Relaxed structures: FeCoNi4

Films of FeCoNi4 with (110) faces were cut to different thicknesses. Each has the bulk's composition, and bare surfaces. Indices refer to the conventional cell of the ordered crystal (Pmm2). The in-plane lattice was held at the bulk's, and all atoms relaxed.

FeCoNi4 (Pmm2), spin-polarized, relaxed in PBEsol:
{"group": "Pmm2", "cell": {"a": 2.452, "b": 3.503, "c": 7.367}, "sites": [["Co", "1d", 0.5, 0.5, 0.1661], ["Fe", "1d", 0.5, 0.5, 0.5], ["Ni", "1a", 0, 0, 0.0016], ["Ni", "1a", 0, 0, 0.3305], ["Ni", "1a", 0, 0, 0.6677], ["Ni", "1d", 0.5, 0.5, 0.8341]]}

The (110) surface of FeCoNi4 (Pmm2), 4.0 Å film, spin-polarized, relaxed in r2SCAN:
12
Lattice="7.4054 0 0 0 4.3114 0 0 0 15.0066" pbc="T T F"
Ni 1.217 0.732 6.523
Fe 3.686 0.808 6.465
Ni 0.005 2.884 6.526
Co 6.208 0.76 6.562
Ni 2.459 2.94 6.561
Ni 4.939 2.962 6.558
Ni 2.459 1.441 8.446
Ni 4.939 1.419 8.449
Co 6.208 3.621 8.445
Ni 0.005 1.497 8.48
Ni 1.217 3.649 8.484
Fe 3.686 3.573 8.541

The (110) surface of FeCoNi4 (Pmm2), 4.0 Å film, spin-polarized, relaxed in PBEsol:
12
Lattice="7.3626 0 0 0 4.2736 0 0 0 15.0066" pbc="T T F"
Ni 1.216 0.73 6.523
Fe 3.677 0.781 6.51
Ni 4.917 2.912 6.537
Ni 7.358 2.882 6.537
Co 6.154 0.744 6.567
Ni 2.447 2.91 6.55
Co 6.154 3.598 8.44
Ni 2.447 1.433 8.457
Ni 4.917 1.431 8.469
Ni 7.358 1.46 8.469
Ni 1.216 3.613 8.484
Fe 3.677 3.562 8.497

The (110) surface of FeCoNi4 (Pmm2), 6.0 Å film, spin-polarized, relaxed in r2SCAN:
18
Lattice="7.4054 0 0 0 4.3114 0 0 0 17.0132" pbc="T T F"
Ni 1.22 0.726 6.519
Fe 3.697 0.787 6.462
Ni 0.01 2.893 6.532
Ni 2.434 2.914 6.533
Ni 4.956 2.915 6.518
Co 6.196 0.739 6.554
Ni 2.478 1.483 8.507
Ni 4.95 1.483 8.507
Ni 7.399 1.483 8.507
Ni 1.226 3.639 8.507
Fe 3.708 3.639 8.507
Co 6.157 3.639 8.507
Ni 0.01 0.073 10.481
Ni 2.434 0.052 10.481
Ni 4.956 0.052 10.495
Ni 1.22 2.241 10.494
Co 6.196 2.227 10.46
Fe 3.697 2.179 10.552

The (110) surface of FeCoNi4 (Pmm2), 6.0 Å film, spin-polarized, relaxed in PBEsol:
18
Lattice="7.3626 0 0 0 4.2736 0 0 0 17.0132" pbc="T T F"
Ni 1.219 0.737 6.528
Fe 3.677 0.775 6.492
Ni 2.439 2.899 6.542
Ni 4.926 2.907 6.533
Ni 7.359 2.888 6.543
Co 6.15 0.744 6.553
Ni 2.462 1.47 8.507
Ni 4.917 1.47 8.507
Ni 7.351 1.47 8.507
Ni 1.223 3.607 8.507
Fe 3.687 3.607 8.507
Co 6.129 3.607 8.507
Ni 2.439 0.042 10.471
Ni 4.926 0.034 10.48
Ni 7.359 0.053 10.47
Ni 1.219 2.204 10.485
Fe 3.677 2.166 10.521
Co 6.15 2.196 10.46

The (110) surface of FeCoNi4 (Pmm2), 8.0 Å film, spin-polarized, relaxed in r2SCAN:
24
Lattice="7.4054 0 0 0 4.3114 0 0 0 19.0198" pbc="T T F"
Fe 3.694 0.789 6.438
Ni 1.221 0.731 6.524
Ni 0.009 2.892 6.53
Ni 2.439 2.916 6.523
Ni 4.962 2.918 6.505
Co 6.204 0.743 6.553
Ni 2.452 1.477 8.492
Ni 4.948 1.466 8.486
Ni 7.402 1.492 8.513
Ni 1.23 3.636 8.502
Fe 3.707 3.644 8.476
Co 6.163 3.639 8.487
Ni 2.452 0.075 10.528
Ni 4.948 0.087 10.534
Ni 7.402 0.06 10.507
Ni 1.23 2.228 10.517
Fe 3.707 2.22 10.544
Co 6.163 2.225 10.533
Ni 1.221 0.821 12.496
Co 6.204 0.81 12.467
Ni 2.439 2.948 12.497
Ni 4.962 2.946 12.515
Ni 0.009 2.972 12.49
Fe 3.694 0.763 12.582

The (110) surface of FeCoNi4 (Pmm2), 8.0 Å film, spin-polarized, relaxed in PBEsol:
24
Lattice="7.3626 0 0 0 4.2736 0 0 0 19.0198" pbc="T T F"
Ni 1.219 0.735 6.534
Fe 3.68 0.777 6.482
Ni 2.439 2.899 6.539
Ni 4.927 2.906 6.529
Ni 7.358 2.883 6.545
Co 6.152 0.741 6.557
Ni 2.456 1.457 8.502
Ni 4.92 1.459 8.504
Ni 7.348 1.472 8.522
Ni 1.224 3.603 8.512
Fe 3.682 3.601 8.485
Co 6.134 3.608 8.481
Ni 2.456 0.082 10.517
Ni 4.92 0.081 10.516
Ni 7.348 0.067 10.497
Ni 1.224 2.21 10.508
Fe 3.682 2.212 10.535
Co 6.134 2.204 10.539
Ni 1.219 0.804 12.485
Fe 3.68 0.762 12.538
Co 6.152 0.798 12.462
Ni 2.439 2.914 12.481
Ni 4.927 2.907 12.49
Ni 7.358 2.93 12.475
